Computed properties of TiVB2 (Amm2)

TiVB2 was derived from VB (Cmcm) by making a 1 + 1 superlattice of V and Ti (001) planes.

How was it computed?
r2SCAN: meta-GGA DFT (VASP), gave the structure
RPA@r2SCAN: random-phase approximation (VASP), at the r2SCAN geometry
PET-OMAD-S: machine-learned potential, relaxed for itself

Computing times, on virtual CPUs of a shared Intel Xeon server
Method | k-points | One run
r2SCAN (VASP) | 13×13×13 | not given
r2SCAN (GPAW) | 13×13×13 | 3.3 min on 6 CPUs
r2SCAN-L (VASP) | 13×13×13 | not given
r2SCAN+rVV10 (VASP) | 13×13×13 | not given
RPA@r2SCAN (VASP) | n/a | not given
PET-OMAD-S | n/a | under 1 s on 1 CPU
One run is the wall time to compute the 4-atom cell from scratch, at fixed geometry with those k-points, plus any analysis of its bands, orbitals and charges, which differs between methods. The RPA's time for a cell covers about twenty starts of its program, on the primitive cell and several k-meshes, which count as one run.

The RPA's numerical error is about 5 meV per atom in a crystal with a clear gap and 15 in one without, or at times three times that, so it doesn't resolve smaller differences. The density of states is a broadened average over interpolated bands, and can be 20% or more from the value at the Fermi level itself.

Where are the atoms?
The crystal is orthorhombic, Amm2 (No. 38), with a = 3.001 Å, b = 3.137 Å, c = 8.294 Å. Its sites are B 2b (1/2, 0, 0.438), 2a (0, 0, 0.556); Ti 2b (1/2, 0, 0.150); V 2a (0, 0, 0.857).

What is known of its stability?
At 0 K, PET-OMAD-S finds no imaginary vibration in a supercell of 32 atoms.

What does the calculation predict?
Property | Method and value
Formation energy (eV/atom) | r2SCAN gives −0.890, RPA@r2SCAN gives −0.837, PET-OMAD-S gives −0.900
Volume per atom (Å³) | r2SCAN gives 9.76, PET-OMAD-S gives 9.57
Bulk modulus (GPa) | PET-OMAD-S gives 218
Density of states within 0.4 eV of E_F (states/eV per atom) | r2SCAN gives 0.42

It has no band gap in r2SCAN, and the states at the Fermi level are mainly V d and Ti d.